Relaxed structures: MgSiV2O8

In MgSiV2O8, every Si atom was replaced by Ge or Sn. Each began in the structure of MgSiV2O8, and the atoms and the lattice relaxed within its symmetry.

MgGeV2O8 (Amm2), held on the lattice of MgSiV2O8, relaxed in PBE (GPAW):
{"group": "Amm2", "cell": {"a": 5.999, "b": 5.539, "c": 8.27}, "sites": [["Ge", "2a", 0, 0, 0.8502], ["Mg", "2b", 0.5, 0, 0.1492], ["O", "4c", 0.2331, 0, 0.7205], ["O", "4c", 0.243, 0, 0.2909], ["O", "4d", 0, 0.2481, 0.4935], ["O", "4e", 0.5, 0.2233, 0.5035], ["V", "4c", 0.2628, 0, 0.4919]]}
